Magnetic moments of NdCrS3 (Pnma)

The starting structure is Materials Project mp-15931.

VASP relaxed the atoms and the lattice in PBE, with PBE PAW potentials (S, Cr_pv, Nd_3), a 520 eV cutoff, Gaussian smearing of 0.05 eV and 3×6×2 k-points along the computed cell's own vectors. The spins are collinear and spin–orbit coupling is left out, so no moment has an orbital part. An atom's moment is the part within a sphere round it, so the atoms' moments needn't add up to the cell's. In a test, such moments on V to Ni lay typically 0.2 to 0.4 μB from measured ordered moments. In a test, a search of spin orders like the one below ended with antiparallel spins for three in four known antiferromagnets, and with parallel ones for seven in eight ferromagnets.

Computing times, on virtual CPUs of a shared Intel Xeon server
Method | k-points | Work | Runs | Total CPU time
PBE (VASP) | 3×6×2 | 1 cell of 20 atoms, relaxed | 10 | 3.4 h
A total includes any relaxation, mostly from another method's geometry, and further runs for band edges, spin states, other properties or references, whose cells and meshes can differ.

The 4f electrons of Nd are frozen in the core, as in Nd³⁺, so no computed moment includes theirs. By Hund's rules the free ion has 3.27 μB, from spin and orbit together, and a crystal's field can lower that. The PBE formation energy is against the pure elements, each relaxed by the same method. It includes the fitted corrections of Wang et al. (2021) that the Materials Project uses: −0.503 eV for each S. In a test on known compounds, such values lay typically 0.05 eV per atom from measured enthalpies, and over 0.18 in one case of ten. It doesn't show whether the crystal is stable against other compounds.

The crystal is orthorhombic (Pnma). Its 20-atom cell in POSCAR format:
NdCrS3
1.0
7.6691 0 0
0 3.7695 0
0 0 13.1743
S Cr Nd
12 4 4
Direct
0.4823 0.25 0.8891
0.5177 0.75 0.1109
0.9823 0.25 0.6109
0.0177 0.75 0.3891
0.3367 0.25 0.4963
0.6633 0.75 0.5037
0.8367 0.25 0.0037
0.1633 0.75 0.9963
0.304 0.75 0.7089
0.696 0.25 0.2911
0.804 0.75 0.7911
0.196 0.25 0.2089
0.3493 0.25 0.0501
0.6507 0.75 0.9499
0.8493 0.25 0.4499
0.1507 0.75 0.5501
0.0919 0.25 0.8296
0.9081 0.75 0.1704
0.5919 0.25 0.6704
0.4081 0.75 0.3296

Spin moments in μB, without the 4f electrons of Nd, in the same order of atoms:
PBE: 0.04 −0.04 −0.04 0.04 −0.04 0.04 0.04 −0.04 −0.02 0.02 0.02 −0.02 2.77 −2.77 −2.77 2.77 0.00 0.00 0.00 0.00

Net spin moment of the 20-atom cell, without the 4f electrons of Nd: PBE gives 0.00 μB
Formation energy: PBE gives −1.695 eV/atom
Volume: PBE gives 19.04 Å³ per atom

In PBE the state given has antiparallel spins that cancel, and a gap at the computed k-points. Its spins started with sizes of 4 μB on Cr. The crystal was first relaxed from a start with parallel spins, and two other patterns of signs were then tried at that geometry. The lower lay 12 meV per atom of Cr below the first state, so it was relaxed in its turn and is the one given. The first had parallel spins, with a net moment of 11.99 μB for this cell. An order that wasn't tried may lie lower. The relaxation kept the symmetry of the atoms and their starting spins. Any distortions of under 0.02 Å were then averaged out.